Relaxed structures: SrCu2O3

In SrCu2O3, one Cu atom in 12 was replaced by Ca or Sc. All runs used one cell of 36 atoms, in which the atoms and the lattice relaxed.

Ca substituting for Cu in SrCu2O3 (Cmmm), 1 in 12, relaxed in r2SCAN:
36
Lattice="-3.9458 0.2656 6.9949 5.9165 -5.7985 -0.2205 5.9165 5.7983 0.218" pbc="T T T"
Sr 3.881 -0.045 0.046
Sr 5.959 5.716 0.242
Cu 3.948 -3.864 1.416
O 5.957 -3.769 1.436
O 7.89 1.827 1.644
Cu 5.913 1.934 1.638
O 4.04 -1.997 1.661
O 7.889 -1.952 1.651
Cu 5.932 -1.875 1.653
O 9.925 0.029 1.743
Cu 1.972 1.953 1.741
O 3.903 2.029 1.71
O 5.855 0.03 1.753
O 1.969 0.101 1.863
O 5.82 3.803 1.89
Cu 3.93 3.92 1.901
Ca 1.972 -2.108 2.528
Sr 7.884 0.063 3.449
Sr -0.059 0.32 3.543
Sr 4.01 0.305 3.536
O 1.975 -3.483 4.738
Cu 3.929 -3.636 5.001
O 0.001 -1.732 5.13
O 3.939 -1.732 5.134
Cu 5.914 -1.682 5.211
Cu 5.936 2.161 5.221
Cu 1.968 -1.636 5.299
O -2.007 0.234 5.256
O 5.965 0.238 5.252
O 1.957 0.26 5.315
Cu 1.965 2.147 5.348
O -0.021 2.22 5.301
O 3.959 2.218 5.259
O 1.975 4.023 5.443
Cu 3.948 4.11 5.392
Sr 3.966 0.265 6.969

Ca substituting for Cu in SrCu2O3 (Cmmm), 1 in 12, relaxed in PBEsol:
36
Lattice="-3.9267 0.2597 6.9657 5.8866 -5.7778 -0.2161 5.8863 5.7773 0.2121" pbc="T T T"
Sr 3.858 -0.041 0.052
Sr 5.93 5.689 0.243
Cu 3.924 -3.863 1.404
O 5.925 -3.758 1.43
O 4.01 -2 1.615
Cu 5.897 -1.868 1.631
O 7.848 -1.948 1.635
O 7.85 1.79 1.639
Cu 5.887 1.915 1.619
Cu 1.96 1.937 1.732
O 3.884 2.018 1.702
O 5.804 0.024 1.769
O 9.895 0.023 1.755
O 5.799 3.779 1.849
O 1.959 0.088 1.866
Cu 3.913 3.905 1.883
Ca 1.963 -2.114 2.51
Sr 7.841 0.055 3.436
Sr -0.054 0.334 3.539
Sr 3.985 0.321 3.532
O 1.964 -3.463 4.705
Cu 3.904 -3.626 4.98
O 0.001 -1.723 5.089
O 3.918 -1.724 5.094
Cu 5.883 -1.671 5.19
O -2.001 0.234 5.245
O 5.938 0.238 5.243
O 3.942 2.211 5.247
Cu 5.91 2.151 5.201
Cu 1.957 -1.624 5.275
O 1.945 0.261 5.314
Cu 1.955 2.138 5.35
O -0.026 2.214 5.285
O 1.965 4.01 5.417
Cu 3.929 4.101 5.357
Sr 3.95 0.251 6.94

Ca substituting for Cu in SrCu2O3 (Cmmm), 1 in 12, relaxed in r2SCAN+rVV10:
36
Lattice="-3.9362 0.2792 6.9068 5.9024 -5.7842 -0.2294 5.9023 5.7839 0.2272" pbc="T T T"
Sr 3.87 -0.047 0.04
Sr 5.945 5.71 0.243
Cu 3.937 -3.836 1.383
O 5.94 -3.752 1.395
Cu 5.922 -1.862 1.636
O 7.872 -1.943 1.633
Cu 5.9 1.949 1.611
O 7.87 1.851 1.611
O 4.036 -1.973 1.673
O 5.853 0.043 1.715
O 9.89 0.042 1.712
Cu 1.968 1.954 1.708
O 3.898 2.031 1.678
O 1.964 0.103 1.821
O 5.801 3.814 1.903
Cu 3.917 3.919 1.894
Ca 1.966 -2.095 2.521
Sr 7.865 0.075 3.403
Sr -0.058 0.313 3.487
Sr 4.001 0.295 3.481
O 1.971 -3.482 4.688
Cu 3.923 -3.623 4.931
O 0.004 -1.724 5.084
O 3.929 -1.725 5.088
Cu 5.9 -1.675 5.15
O -2 0.237 5.179
O 5.947 0.242 5.178
O 1.954 0.262 5.226
O -0.017 2.218 5.227
O 3.946 2.217 5.181
Cu 5.919 2.159 5.161
Cu 1.964 -1.635 5.273
Cu 1.961 2.146 5.272
Cu 3.938 4.104 5.336
O 1.969 4.02 5.389
Sr 3.956 0.281 6.878

Ca substituting for Cu in SrCu2O3 (Cmmm), 1 in 12, relaxed in HSE06:
36
Lattice="-3.9755 0.267 7.0402 5.9598 -5.7872 -0.2242 5.9595 5.7867 0.2201" pbc="T T T"
Sr 3.917 -0.049 0.049
Sr 5.997 5.691 0.247
Cu 3.982 -3.869 1.433
O 6.054 -3.756 1.472
O 4.055 -2.01 1.641
O 7.945 -1.952 1.664
Cu 5.965 -1.874 1.672
O 7.951 1.803 1.656
Cu 5.951 1.918 1.664
O 3.872 2.028 1.749
O 5.889 0.026 1.786
O 10.007 0.024 1.762
Cu 1.984 1.948 1.771
O 1.982 0.114 1.884
O 5.878 3.779 1.871
Cu 3.969 3.907 1.916
Ca 1.987 -2.105 2.499
Sr 7.941 0.072 3.476
Sr -0.068 0.319 3.583
Sr 4.046 0.306 3.573
O 1.989 -3.459 4.732
Cu 3.959 -3.617 5.022
O -0.02 -1.712 5.149
O 3.987 -1.714 5.156
Cu 5.961 -1.676 5.236
Cu 5.978 2.169 5.239
Cu 1.98 -1.623 5.291
O -2.027 0.239 5.3
O 6.011 0.243 5.286
O -0.012 2.213 5.341
O 3.978 2.212 5.298
O 1.971 0.268 5.373
Cu 1.978 2.148 5.373
Cu 3.973 4.105 5.432
O 1.988 4.022 5.469
Sr 3.994 0.265 7.013

Ca substituting for Cu in SrCu2O3 (Cmmm), 1 in 12, relaxed in HISS:
36
Lattice="-3.971 0.275 6.9763 5.9542 -5.7552 -0.2294 5.9522 5.753 0.2257" pbc="T T T"
Sr 3.916 -0.062 0.038
Sr 5.985 5.679 0.244
Cu 3.968 -3.833 1.421
O 6.093 -3.725 1.461
O 7.939 1.818 1.626
Cu 5.954 1.92 1.648
O 4.063 -1.987 1.674
Cu 5.963 -1.855 1.669
O 7.943 -1.944 1.661
O 5.899 0.037 1.746
O 9.979 0.034 1.734
O 3.828 2.03 1.74
O 1.98 0.131 1.837
Cu 1.985 1.944 1.753
O 5.856 3.771 1.886
Cu 3.961 3.895 1.913
Ca 1.981 -2.079 2.49
Sr 7.933 0.093 3.447
Sr -0.078 0.296 3.542
Sr 4.052 0.279 3.529
O 1.989 -3.443 4.671
Cu 3.965 -3.595 4.973
O -0.062 -1.696 5.13
O 4.025 -1.702 5.138
Cu 5.963 -1.668 5.194
O -2.028 0.234 5.244
O 6.004 0.237 5.229
O 3.931 2.2 5.241
Cu 5.964 2.158 5.192
Cu 1.978 -1.623 5.261
O 1.972 0.266 5.288
Cu 1.976 2.13 5.303
O 0.029 2.196 5.291
O 1.986 3.994 5.426
Cu 3.958 4.08 5.397
Sr 3.988 0.267 6.939

Sc substituting for Cu in SrCu2O3 (Cmmm), 1 in 12, relaxed in r2SCAN:
36
Lattice="-3.9446 0.3246 6.9949 5.9138 -5.7615 -0.2697 5.9152 5.7628 0.267" pbc="T T T"
Sr 7.896 -0.018 0
Sr 3.897 -0.034 0.067
Sr 5.924 5.653 0.354
Cu 3.962 -3.832 1.401
O 5.94 -3.779 1.401
O 7.875 1.931 1.59
O 7.871 -1.978 1.693
Cu 5.908 -1.886 1.708
Cu 5.874 1.929 1.683
O 3.896 1.987 1.748
O 3.942 -1.964 1.796
O 5.884 0.022 1.773
O 9.871 0.02 1.775
Cu 1.961 1.889 1.785
O 1.956 -0.02 1.936
Cu 3.924 3.874 2.012
O 5.9 3.798 2.07
Sc 1.968 -2.132 2.345
Sr 7.872 0.112 3.459
Sr -0.081 0.327 3.597
Sr 4.011 0.307 3.58
O 1.963 -3.216 4.201
Cu 3.905 -3.514 4.921
O -0.041 -1.628 5.227
O 3.96 -1.627 5.206
Cu 1.958 -1.545 5.173
Cu 5.93 2.249 5.187
Cu 5.913 -1.599 5.259
O -2.071 0.324 5.298
O 6.005 0.328 5.276
O -0.007 2.265 5.349
O 3.921 2.264 5.299
O 1.942 0.338 5.362
Cu 1.957 2.202 5.372
O 1.962 4.067 5.546
Cu 3.924 4.158 5.504

Sc substituting for Cu in SrCu2O3 (Cmmm), 1 in 12, relaxed in PBEsol:
36
Lattice="-3.9255 0.3057 6.9594 5.8837 -5.7398 -0.2545 5.8852 5.7411 0.2502" pbc="T T T"
Sr 7.86 -0.022 0.002
Sr 3.875 -0.03 0.07
Sr 5.894 5.627 0.34
Cu 3.935 -3.827 1.41
O 5.907 -3.769 1.408
O 7.836 1.9 1.587
O 7.83 -1.977 1.67
Cu 5.873 -1.881 1.689
Cu 5.851 1.913 1.671
O 3.877 1.975 1.739
O 3.913 -1.959 1.757
O 5.845 0.015 1.782
O 9.829 0.015 1.781
Cu 1.95 1.869 1.778
O 1.946 -0.031 1.942
O 5.877 3.78 2.024
Cu 3.908 3.857 1.981
Sc 1.957 -2.131 2.342
Sr 7.831 0.098 3.442
Sr -0.08 0.33 3.583
Sr 3.991 0.312 3.567
O 1.952 -3.224 4.199
Cu 3.876 -3.517 4.895
Cu 1.949 -1.544 5.14
O -0.035 -1.631 5.176
O 3.932 -1.632 5.154
Cu 5.88 -1.601 5.227
Cu 5.909 2.225 5.151
O -2.063 0.311 5.281
O 5.978 0.315 5.259
O -0.019 2.245 5.325
O 3.912 2.243 5.279
O 1.927 0.323 5.364
Cu 1.947 2.181 5.357
O 1.952 4.042 5.499
Cu 3.906 4.135 5.451

Sc substituting for Cu in SrCu2O3 (Cmmm), 1 in 12, relaxed in r2SCAN+rVV10:
36
Lattice="-3.9319 0.3589 6.9002 5.8955 -5.7513 -0.2943 5.8969 5.7524 0.2925" pbc="T T T"
Sr 7.871 -0.013 -0.001
Sr 3.884 -0.036 0.064
Sr 5.904 5.656 0.366
Cu 3.949 -3.799 1.345
O 5.92 -3.755 1.335
O 7.85 1.967 1.554
O 7.85 -1.964 1.675
Cu 5.894 -1.868 1.689
O 5.877 0.041 1.737
O 9.831 0.04 1.743
Cu 1.956 1.9 1.745
O 3.888 2 1.713
Cu 5.856 1.952 1.651
O 3.94 -1.94 1.805
O 1.951 -0.009 1.883
Cu 3.91 3.882 2.02
O 5.87 3.814 2.098
Sc 1.96 -2.112 2.319
Sr 7.848 0.129 3.41
Sr -0.079 0.334 3.538
Sr 3.997 0.312 3.525
O 1.956 -3.215 4.161
Cu 3.896 -3.49 4.836
Cu 1.953 -1.535 5.145
Cu 5.91 2.263 5.125
O -0.032 -1.61 5.18
O 3.939 -1.611 5.159
Cu 5.892 -1.581 5.196
O -2.055 0.339 5.219
O 5.977 0.343 5.2
O 3.913 2.282 5.215
O 1.939 0.36 5.255
Cu 1.951 2.222 5.291
O -0.01 2.281 5.269
O 1.955 4.081 5.506
Cu 3.914 4.166 5.462
